Relaxed structures: K2TlVSe4

Films of K2TlVSe4 with (001) faces were cut to different thicknesses. Each has the bulk's composition, and bare surfaces. The in-plane lattice was held at the bulk's, and all atoms relaxed.

K2TlVSe4 (I-42m), relaxed in PBEsol (VASP):
{"group": "I-42m", "cell": {"a": 7.832, "c": 7.631}, "sites": [["K", "4c", 0, 0.5, 0], ["Se", "8i", 0.1635, 0.1635, 0.6826], ["Tl", "2a", 0, 0, 0], ["V", "2b", 0, 0, 0.5]]}

The (001) surface of K2TlVSe4 (I-42m), 7.6 Å film, relaxed in r2SCAN (VASP):
16
Lattice="7.9426 0 0 0 7.9426 0 0 0 19.6026" pbc="T T F"
Se 6.657 1.286 6.395
Se 1.286 6.657 6.395
V 0 0 7.691
K 3.971 0 7.665
K 0 3.971 7.665
Tl 3.971 3.971 8.372
Se 1.348 1.348 9.065
Se 6.595 6.595 9.065
Se 5.319 2.623 10.538
Se 2.623 5.319 10.538
Tl 0 0 11.23
K 3.971 0 11.938
K 0 3.971 11.938
V 3.971 3.971 11.912
Se 2.686 2.686 13.208
Se 5.257 5.257 13.208

The (001) surface of K2TlVSe4 (I-42m), 7.6 Å film, relaxed in PBEsol (VASP):
16
Lattice="7.8322 0 0 0 7.8322 0 0 0 19.6026" pbc="T T F"
Se 6.554 1.278 6.401
Se 1.278 6.554 6.401
V 0 0 7.703
K 3.916 0 7.665
K 0 3.916 7.665
Tl 3.916 3.916 8.414
Se 1.347 1.347 9.066
Se 6.485 6.485 9.066
Se 5.264 2.569 10.537
Se 2.569 5.264 10.537
Tl 0 0 11.189
K 3.916 0 11.937
K 0 3.916 11.937
V 3.916 3.916 11.9
Se 2.638 2.638 13.201
Se 5.194 5.194 13.201

The (001) surface of K2TlVSe4 (I-42m), 11.4 Å film, relaxed in r2SCAN (VASP):
24
Lattice="7.9426 0 0 0 7.9426 0 0 0 23.4184" pbc="T T F"
Se 6.654 1.289 6.515
Se 1.289 6.654 6.515
K 3.971 0 7.681
K 0 3.971 7.681
V 0 0 7.826
Tl 3.971 3.971 8.123
Se 1.339 1.339 9.199
Se 6.603 6.603 9.199
Se 5.28 2.663 10.364
Se 2.663 5.28 10.364
Tl 0 0 11.709
K 3.971 0 11.709
K 0 3.971 11.709
V 3.971 3.971 11.709
Se 2.663 2.663 13.054
Se 5.28 5.28 13.054
Se 6.603 1.339 14.219
Se 1.339 6.603 14.219
Tl 3.971 3.971 15.295
V 0 0 15.592
K 3.971 0 15.737
K 0 3.971 15.737
Se 1.289 1.289 16.903
Se 6.654 6.654 16.903

The (001) surface of K2TlVSe4 (I-42m), 11.4 Å film, relaxed in PBEsol (VASP):
24
Lattice="7.8322 0 0 0 7.8322 0 0 0 23.4184" pbc="T T F"
Se 6.549 1.283 6.582
Se 1.283 6.549 6.582
K 3.916 0 7.756
K 0 3.916 7.756
V 0 0 7.893
Tl 3.916 3.916 8.179
Se 1.328 1.328 9.277
Se 6.504 6.504 9.277
Se 5.224 2.608 10.369
Se 2.608 5.224 10.369
Tl 0 0 11.709
K 3.916 0 11.709
K 0 3.916 11.709
V 3.916 3.916 11.709
Se 2.608 2.608 13.049
Se 5.224 5.224 13.049
Se 6.504 1.328 14.141
Se 1.328 6.504 14.141
Tl 3.916 3.916 15.239
V 0 0 15.525
K 3.916 0 15.663
K 0 3.916 15.663
Se 1.283 1.283 16.836
Se 6.549 6.549 16.836

The (001) surface of K2TlVSe4 (I-42m), 15.3 Å film, relaxed in r2SCAN (VASP):
32
Lattice="7.9426 0 0 0 7.9426 0 0 0 27.2341" pbc="T T F"
Se 6.655 1.287 6.423
Se 1.287 6.655 6.423
K 3.971 0 7.608
K 0 3.971 7.608
V 0 0 7.729
Tl 3.971 3.971 8.173
Se 1.342 1.342 9.104
Se 6.601 6.601 9.104
Se 5.286 2.657 10.39
Se 2.657 5.286 10.39
Tl 0 0 11.49
K 3.971 0 11.663
K 0 3.971 11.663
V 3.971 3.971 11.756
Se 2.69 2.69 13.125
Se 5.252 5.252 13.125
Se 6.662 1.281 14.109
Se 1.281 6.662 14.109
V 0 0 15.478
K 3.971 0 15.571
K 0 3.971 15.571
Tl 3.971 3.971 15.744
Se 1.314 1.314 16.844
Se 6.628 6.628 16.844
Se 5.313 2.629 18.13
Se 2.629 5.313 18.13
Tl 0 0 19.061
V 3.971 3.971 19.506
K 3.971 0 19.626
K 0 3.971 19.626
Se 2.684 2.684 20.812
Se 5.259 5.259 20.812

The (001) surface of K2TlVSe4 (I-42m), 15.3 Å film, relaxed in PBEsol (VASP):
32
Lattice="7.8322 0 0 0 7.8322 0 0 0 27.2341" pbc="T T F"
Se 6.552 1.28 6.514
Se 1.28 6.552 6.514
K 3.916 0 7.698
K 0 3.916 7.698
V 0 0 7.824
Tl 3.916 3.916 8.268
Se 1.334 1.334 9.205
Se 6.498 6.498 9.205
Se 5.229 2.603 10.436
Se 2.603 5.229 10.436
Tl 0 0 11.532
K 3.916 0 11.706
K 0 3.916 11.706
V 3.916 3.916 11.793
Se 2.649 2.649 13.183
Se 5.183 5.183 13.183
Se 6.565 1.267 14.051
Se 1.267 6.565 14.051
V 0 0 15.441
K 3.916 0 15.528
K 0 3.916 15.528
Tl 3.916 3.916 15.702
Se 1.313 1.313 16.798
Se 6.519 6.519 16.798
Se 5.25 2.582 18.029
Se 2.582 5.25 18.029
Tl 0 0 18.966
V 3.916 3.916 19.41
K 3.916 0 19.536
K 0 3.916 19.536
Se 2.636 2.636 20.72
Se 5.196 5.196 20.72

The (001) surface of K2TlVSe4 (I-42m), 19.1 Å film, relaxed in r2SCAN (VASP):
40
Lattice="7.9426 0 0 0 7.9426 0 0 0 31.0499" pbc="T T F"
Se 6.656 1.287 6.422
Se 1.287 6.656 6.422
K 3.971 0 7.592
K 0 3.971 7.592
V 0 0 7.733
Tl 3.971 3.971 8.099
Se 1.341 1.341 9.108
Se 6.602 6.602 9.108
Se 5.286 2.657 10.322
Se 2.657 5.286 10.322
Tl 0 0 11.549
K 3.971 0 11.608
K 0 3.971 11.608
V 3.971 3.971 11.678
Se 2.684 2.684 13.043
Se 5.259 5.259 13.043
Se 6.654 1.289 14.138
Se 1.289 6.654 14.138
V 0 0 15.525
K 3.971 0 15.525
K 0 3.971 15.525
Tl 3.971 3.971 15.525
Se 1.289 1.289 16.912
Se 6.654 6.654 16.912
Se 5.259 2.684 18.007
Se 2.684 5.259 18.007
K 3.971 0 19.442
K 0 3.971 19.442
V 3.971 3.971 19.372
Tl 0 0 19.501
Se 2.657 2.657 20.728
Se 5.286 5.286 20.728
Se 6.602 1.341 21.942
Se 1.341 6.602 21.942
Tl 3.971 3.971 22.951
V 0 0 23.317
K 3.971 0 23.458
K 0 3.971 23.458
Se 1.287 1.287 24.628
Se 6.656 6.656 24.628

The (001) surface of K2TlVSe4 (I-42m), 19.1 Å film, relaxed in PBEsol (VASP):
40
Lattice="7.8322 0 0 0 7.8322 0 0 0 31.0499" pbc="T T F"
Se 6.552 1.28 6.559
Se 1.28 6.552 6.559
K 3.916 0 7.734
K 0 3.916 7.734
V 0 0 7.871
Tl 3.916 3.916 8.22
Se 1.331 1.331 9.254
Se 6.501 6.501 9.254
Se 5.23 2.603 10.396
Se 2.603 5.23 10.396
Tl 0 0 11.63
K 3.916 0 11.686
K 0 3.916 11.686
V 3.916 3.916 11.743
Se 2.64 2.64 13.126
Se 5.192 5.192 13.126
Se 6.556 1.276 14.122
Se 1.276 6.556 14.122
V 0 0 15.525
K 3.916 0 15.525
K 0 3.916 15.525
Tl 3.916 3.916 15.525
Se 1.276 1.276 16.928
Se 6.556 6.556 16.928
Se 5.192 2.64 17.924
Se 2.64 5.192 17.924
V 3.916 3.916 19.306
Tl 0 0 19.42
K 3.916 0 19.364
K 0 3.916 19.364
Se 2.603 2.603 20.654
Se 5.23 5.23 20.654
Se 6.501 1.331 21.796
Se 1.331 6.501 21.796
Tl 3.916 3.916 22.829
V 0 0 23.179
K 3.916 0 23.315
K 0 3.916 23.315
Se 1.28 1.28 24.491
Se 6.552 6.552 24.491
